Relaxed structures: TiNbMo4

Films of TiNbMo4 were cut with (010) or (100) faces. Each has the bulk's composition, and bare surfaces. Indices refer to the conventional cell of the ordered crystal (Cmmm). On the tetragonal axes of the simpler crystal in which Ti and Nb aren't told apart, (010) is of the type {001} and (100) is of the type {110}. The in-plane lattice was held at the bulk's, and all atoms relaxed.

TiNbMo4 (Cmmm), relaxed in PBEsol:
{"group": "Cmmm", "cell": {"a": 4.44, "b": 9.52, "c": 4.44}, "sites": [["Mo", "4i", 0, 0.3278, 0], ["Mo", "4j", 0, 0.1704, 0.5], ["Nb", "2c", 0, 0.5, 0.5], ["Ti", "2a", 0, 0, 0]]}

The (010) surface of TiNbMo4 (Cmmm), 14.3 Å film, relaxed in r2SCAN:
18
Lattice="4.4712 0 0 0 4.4697 0 0 0 25.8012" pbc="T T F"
Mo 0 0 6.672
Mo 2.236 2.235 6.682
Nb 2.236 0 8.093
Ti 0 2.235 8.1
Mo 0 0 9.776
Mo 2.236 2.235 9.755
Mo 2.236 0 11.272
Mo 0 2.235 11.253
Ti 0 0 12.901
Nb 2.236 2.235 12.901
Mo 2.236 0 14.529
Mo 0 2.235 14.548
Mo 0 0 16.025
Mo 2.236 2.235 16.046
Nb 2.236 0 17.708
Ti 0 2.235 17.701
Mo 0 0 19.129
Mo 2.236 2.235 19.12

The (010) surface of TiNbMo4 (Cmmm), 14.3 Å film, relaxed in PBEsol:
18
Lattice="4.44 0 0 0 4.4402 0 0 0 25.8012" pbc="T T F"
Mo 0 0 6.727
Mo 2.22 2.22 6.733
Nb 2.22 0 8.137
Ti 0 2.22 8.146
Mo 0 0 9.793
Mo 2.22 2.22 9.774
Mo 2.22 0 11.296
Mo 0 2.22 11.278
Ti 0 0 12.901
Nb 2.22 2.22 12.901
Mo 2.22 0 14.505
Mo 0 2.22 14.523
Mo 0 0 16.008
Mo 2.22 2.22 16.027
Nb 2.22 0 17.664
Ti 0 2.22 17.656
Mo 0 0 19.074
Mo 2.22 2.22 19.069

The (100) surface of TiNbMo4 (Cmmm), 8.9 Å film, relaxed in r2SCAN:
24
Lattice="9.6093 0 0 0 4.4712 0 0 0 19.6604" pbc="T T F"
Ti 4.805 0 6.516
Nb 0 2.236 6.533
Mo 1.679 0 6.573
Mo 7.931 0 6.573
Mo 3.145 2.236 6.56
Mo 6.464 2.236 6.56
Ti 0 0 8.698
Mo 3.149 0 8.703
Mo 6.46 0 8.703
Mo 1.634 2.236 8.705
Nb 4.805 2.236 8.692
Mo 7.975 2.236 8.705
Mo 1.656 0 10.957
Ti 4.805 0 10.963
Mo 7.954 0 10.957
Nb 0 2.236 10.969
Mo 3.171 2.236 10.955
Mo 6.439 2.236 10.955
Ti 0 0 13.145
Mo 3.126 0 13.087
Mo 6.483 0 13.087
Mo 1.659 2.236 13.101
Nb 4.805 2.236 13.127
Mo 7.95 2.236 13.101

The (100) surface of TiNbMo4 (Cmmm), 8.9 Å film, relaxed in PBEsol:
24
Lattice="9.5186 0 0 0 4.44 0 0 0 19.6604" pbc="T T F"
Ti 4.759 0 6.525
Nb 0 2.22 6.548
Mo 1.656 0 6.596
Mo 7.863 0 6.596
Mo 3.122 2.22 6.583
Mo 6.397 2.22 6.583
Ti 0 0 8.703
Mo 3.127 0 8.711
Mo 6.392 0 8.711
Mo 1.613 2.22 8.714
Nb 4.759 2.22 8.698
Mo 7.906 2.22 8.714
Mo 1.632 0 10.949
Mo 7.886 0 10.949
Mo 3.146 2.22 10.946
Mo 6.372 2.22 10.946
Ti 4.759 0 10.957
Nb 0 2.22 10.962
Ti 0 0 13.136
Mo 3.103 0 13.064
Mo 6.415 0 13.064
Mo 1.637 2.22 13.077
Nb 4.759 2.22 13.112
Mo 7.881 2.22 13.077
